Relaxed structures: SrSnZnSb2

In SrSnZnSb2, every Sn atom was replaced by Mg, Ge or Pb. Each began in the structure of SrSnZnSb2, and the atoms and the lattice relaxed within its symmetry.

SrSnZnSb2 (Cmc21), relaxed in PBEsol (GPAW):
{"group": "Cmc2_1", "cell": {"a": 4.838, "b": 16.591, "c": 6.98}, "sites": [["Sb", "4a", 0, 0.1689, 0.003], ["Sb", "4a", 0, 0.4458, 0.0038], ["Sn", "4a", 0, 0.0165, 0.7868], ["Sr", "4a", 0, 0.1909, 0.4918], ["Zn", "4a", 0, 0.3972, 0.6207]]}

SrSnZnSb2 (Cmc21), relaxed in optPBE-vdW (VASP):
{"group": "Cmc2_1", "cell": {"a": 4.839, "b": 17.339, "c": 7.279}, "sites": [["Sb", "4a", 0, 0.1736, 0.0053], ["Sb", "4a", 0, 0.4466, 0.9931], ["Sn", "4a", 0, 0.0241, 0.7952], ["Sr", "4a", 0, 0.19, 0.4907], ["Zn", "4a", 0, 0.3961, 0.6218]]}

SrMgZnSb2 (Cmc21), relaxed in PBEsol (GPAW):
{"group": "Cmc2_1", "cell": {"a": 4.375, "b": 17.704, "c": 6.833}, "sites": [["Mg", "4a", 0, 0.0258, 0.7976], ["Sb", "4a", 0, 0.1689, 0.9936], ["Sb", "4a", 0, 0.4461, 0.0048], ["Sr", "4a", 0, 0.1924, 0.4886], ["Zn", "4a", 0, 0.4018, 0.6216]]}

SrGeZnSb2 (Cmc21), relaxed in PBEsol (GPAW):
{"group": "Cmc2_1", "cell": {"a": 4.565, "b": 16.793, "c": 6.865}, "sites": [["Ge", "4a", 0, 0.0253, 0.7937], ["Sb", "4a", 0, 0.17, 0.9902], ["Sb", "4a", 0, 0.4547, 0.0034], ["Sr", "4a", 0, 0.1857, 0.4878], ["Zn", "4a", 0, 0.392, 0.6311]]}

SrPbZnSb2 (Cmc21), relaxed in PBEsol (GPAW):
{"group": "Cmc2_1", "cell": {"a": 4.763, "b": 17.087, "c": 7.204}, "sites": [["Pb", "4a", 0, 0.0196, 0.7842], ["Sb", "4a", 0, 0.1689, 0.0161], ["Sb", "4a", 0, 0.44, 0.9941], ["Sr", "4a", 0, 0.1962, 0.4956], ["Zn", "4a", 0, 0.4031, 0.6161]]}

SrPbZnSb2 (Cmc21), relaxed in optPBE-vdW (VASP):
{"group": "Cmc2_1", "cell": {"a": 4.848, "b": 17.653, "c": 7.356}, "sites": [["Pb", "4a", 0, 0.0228, 0.7905], ["Sb", "4a", 0, 0.1722, 0.0119], ["Sb", "4a", 0, 0.4393, 0.9941], ["Sr", "4a", 0, 0.1952, 0.4898], ["Zn", "4a", 0, 0.4008, 0.6199]]}

SrPbZnSb2 (Cmc21), held on the lattice of SrSnZnSb2, relaxed in r2SCAN (VASP):
{"group": "Cmc2_1", "cell": {"a": 4.723, "b": 17.25, "c": 7.342}, "sites": [["Pb", "4a", 0, 0.0245, 0.7875], ["Sb", "4a", 0, 0.171, 0.019], ["Sb", "4a", 0, 0.4421, 0.9889], ["Sr", "4a", 0, 0.1949, 0.4904], ["Zn", "4a", 0, 0.4019, 0.6204]]}

SrPbZnSb2 (Cmc21), held on the lattice of SrSnZnSb2, relaxed in PBEsol (GPAW):
{"group": "Cmc2_1", "cell": {"a": 4.837, "b": 16.593, "c": 6.982}, "sites": [["Pb", "4a", 0, 0.0154, 0.7829], ["Sb", "4a", 0, 0.1701, 0.0114], ["Sb", "4a", 0, 0.4381, 0.0012], ["Sr", "4a", 0, 0.1966, 0.4978], ["Zn", "4a", 0, 0.4016, 0.6129]]}
